SnGeSeTe (Pmn21)

The starting structure is that of GeSe (Pnma), with 1/2 of the Ge replaced by Sn and 1/2 of the Se replaced by Te in one ordered arrangement.

rev-vdW-DF2: plane-wave DFT (VASP), gave the structure
PBE0: hybrid DFT (PySCF), at the rev-vdW-DF2 geometry
GLLB-SC: DFT with a model potential (GPAW), at the rev-vdW-DF2 geometry

Computing times, on virtual CPUs of a shared server
Method | k-points | One run
rev-vdW-DF2 (VASP) | 6×2×6 | not given
GLLB-SC (GPAW) | 6×2×6 | 2 min on 2 CPUs
PBE0 (PySCF) | 4×1×3 | not given
One run is the wall time to compute the 8-atom cell from scratch, at fixed geometry with those k-points, plus any analysis of its bands, orbitals and charges, which differs between methods.

The PBE0 k-mesh misses a band edge, which was reached by a step of 0.19 eV along the rev-vdW-DF2 bands. Spin-orbit coupling is left out of the properties listed below, though the crystal holds Te. In GLLB-SC, the conduction edge lies off the points of symmetry and was only roughly located, which at times puts the electron mass 10% or more off. In GLLB-SC, the valence edge lies off the points of symmetry and was only roughly located, which at times puts the hole mass 10% or more off.

The crystal is orthorhombic (Pmn21). Its primitive cell in extended XYZ format, in Å:
8
Lattice="0 4.2022 0 0 0 11.8224 4.4729 0 0" pbc="T T T"
Ge 4.101 2.101 10.405
Ge 1.864 0 1.417
Se 2.266 2.101 7.169
Se 0.029 0 4.654
Sn 0.345 0 7.395
Sn 2.581 2.101 4.427
Te 2.235 0 10.497
Te 4.471 2.101 1.325

Sn has 3 Se at 2.76 to 2.86 Å; Ge has 3 Te at 2.77 to 2.81 Å.

Property | Method and value
Band gap (eV) | rev-vdW-DF2 gives 0.20, PBE0 gives 1.18, GLLB-SC gives 0.57
Formation energy (eV/atom) | rev-vdW-DF2 gives −0.264
Volume per atom (Å³) | rev-vdW-DF2 gives 27.78
Harmonic-mean electron mass (m_e) | GLLB-SC gives 0.240
Harmonic-mean hole mass (m_e) | GLLB-SC gives 0.23